Ag2Ga2SO3 (C2)

Ag2Ga2SO3 was built from AgGaS2 (I-42d) by replacing 75% of the S by O in an ordered pattern.

Method
The geometry is from HSE06 (VASP, 520 eV cutoff) under symmetry constraints. Values from r2SCAN (VASP) and the machine-learned potential SevenNet-l3i5 follow a separate relaxation.

Computing times, on virtual CPUs of a shared Intel Xeon server
Method | k-points | One run
HSE06 (VASP) | 3×3×3 | 4.9 min on 16 CPUs
r2SCAN (VASP) | 9×9×9 | 3.5 min on 8 CPUs
SevenNet-l3i5 | n/a | under 1 s on 1 CPU
One run is the wall time to compute the 8-atom cell from scratch, at fixed geometry with those k-points, plus any analysis of its bands, orbitals and charges, which differs between methods. Semilocal runs correct the energies, forces and stresses of HSE06 (VASP) for a coarse k-mesh, and a single run's time leaves them out.

The cell's proportions changed by 24% as it relaxed. The formation energy's elemental references include the S8 molecule. The HSE06 k-mesh is coarse, which can put its gap about 0.05 eV off.

Properties
Property | HSE06 | r2SCAN | SevenNet-l3i5
Band gap (eV) | 1.72 | 0.74 | n/a
Formation energy (eV/atom) | −1.104 | −1.166 | −0.989
Volume per atom (Å³) | 15.43 | 15.22 | 15.80
Bulk modulus (GPa) | n/a | n/a | 76
Harmonic-mean electron mass (m_e) | n/a | 0.192 | n/a
Harmonic-mean hole mass (m_e) | n/a | 1.95 | n/a

In HSE06 the gap is indirect. PBEsol in the program VASP disagrees on the band gap, giving 0.17 eV. Local-orbital PBEsol in the program SIESTA disagrees on the band gap, giving 0.23 eV.

Stability
At 0 K, SevenNet-l3i5 finds it unstable, with imaginary vibration in a supercell of 64 atoms (down to 37i cm⁻¹).

Structure
The crystal is monoclinic (C2). Its primitive cell in extended XYZ format, in Å:
8
Lattice="-2.5525 2.5679 4.1846 3.0333 -2.5679 4.4429 2.5525 2.5679 -4.1846" pbc="T T T"
O 1.577 0.966 3.3
O 3.713 1.369 1.213
O -0.56 1.369 5.387
S 1.336 1.564 -1.014
Ga 2.791 0.124 2.196
Ga 0.363 0.124 4.404
Ag 0.158 2.378 1.954
Ag -0.038 4.946 0.203